Crystal record: Ba2ZnNAs (P21/m)

The starting structure is a calculated one from the Alexandria database (agm005002457).

Our DFT code relaxed the cell in HSE06, with our DFT code's soft PAW datasets, plane waves to 420 eV, Gaussian smearing of 0.02 eV. That geometry also served for r2SCAN+D3(BJ)-ATM+SOC (our DFT code). A copy was also relaxed with r2SCAN (our DFT code) and the machine-learned potential PET-MAD-S 1.6.

Computing times, on virtual CPUs of a shared AMD EPYC server
Method | k-points | One run
HSE06 (our DFT code) | 4×6×3 | 2.3 min on 2 CPUs
HSE06 (VASP) | 2×4×2 | not given
r2SCAN (our DFT code) | 4×6×3 | 66 s on 1 CPU
r2SCAN+D3(BJ)-ATM+SOC (our DFT code) | 4×6×3 | 92 s on 2 CPUs
HISS (our DFT code) | 2×3×2 | 76 s on 1 CPU
PET-MAD-S 1.6 | n/a | under 1 s on 1 CPU
One run is the wall time to compute the 10-atom cell from scratch, at fixed geometry with those k-points, plus any analysis of its bands, orbitals and charges, which differs between methods. Semilocal runs correct the energies, forces and stresses of HSE06 (VASP) for a coarse k-mesh, and a single run's time leaves them out.

The crystal is monoclinic, P21/m (No. 11), with a = 7.179 Å, b = 4.194 Å, c = 9.170 Å, β = 108.5°. Its sites are N 2e (0.175, 1/4, 0.172); Zn 2e (0.458, 1/4, 0.249); As 2e (0.340, 1/4, 0.699); Ba 2e (0.185, 3/4, 0.377), 2e (0.795, 1/4, 0.036). Zn has 2 As at 2.51 and 1 N at 1.93 Å.

At 0 K, PBEsol in our DFT code finds no imaginary vibration at the zone centre.

Property | Method and value
Band gap (eV) | HSE06 gives 1.34, r2SCAN gives 0.92, r2SCAN+D3(BJ)-ATM+SOC gives 0.93
Formation energy (eV/atom) | HSE06 gives −0.822, r2SCAN gives −0.941, PET-MAD-S 1.6 gives −0.972
Volume per atom (Å³) | HSE06 gives 26.19, r2SCAN gives 26.15, PET-MAD-S 1.6 gives 26.00
Bulk modulus (GPa) | PET-MAD-S 1.6 gives 46
Harmonic-mean electron mass (m_e) | r2SCAN+D3(BJ)-ATM+SOC gives 0.730
Harmonic-mean hole mass (m_e) | r2SCAN gives 0.31, r2SCAN+D3(BJ)-ATM+SOC gives 0.31
Shear modulus (GPa) | PET-MAD-S 1.6 gives 26
Debye temperature from elasticity (K) | PET-MAD-S 1.6 gives 242

In HSE06 the gap is indirect; the valence edge is mainly As p and N p.